Relaxed structures: MnCo2Ni

In MnCo2Ni, every Ni atom was replaced by Fe, Pd or Pt. Each began in the structure of MnCo2Ni, and the atoms and the lattice relaxed within its symmetry.

MnCo2Pd (P4mm), spin-polarized, relaxed in PBE (VASP):
{"group": "P4mm", "cell": {"a": 2.755, "c": 6.787}, "sites": [["Co", "1a", 0, 0, 0.9709], ["Co", "1b", 0.5, 0.5, 0.7656], ["Mn", "1a", 0, 0, 0.5218], ["Pd", "1b", 0.5, 0.5, 0.2417]]}

MnCo2Pd (Pmm2), held on the lattice of MnCo2Ni, spin-polarized, relaxed in PBE (VASP):
{"group": "Pmm2", "cell": {"a": 2.522, "b": 3.501, "c": 5.04}, "sites": [["Co", "1a", 0, 0, 0.9749], ["Co", "1d", 0.5, 0.5, 0.7565], ["Mn", "1a", 0, 0, 0.5191], ["Pd", "1d", 0.5, 0.5, 0.2495]]}
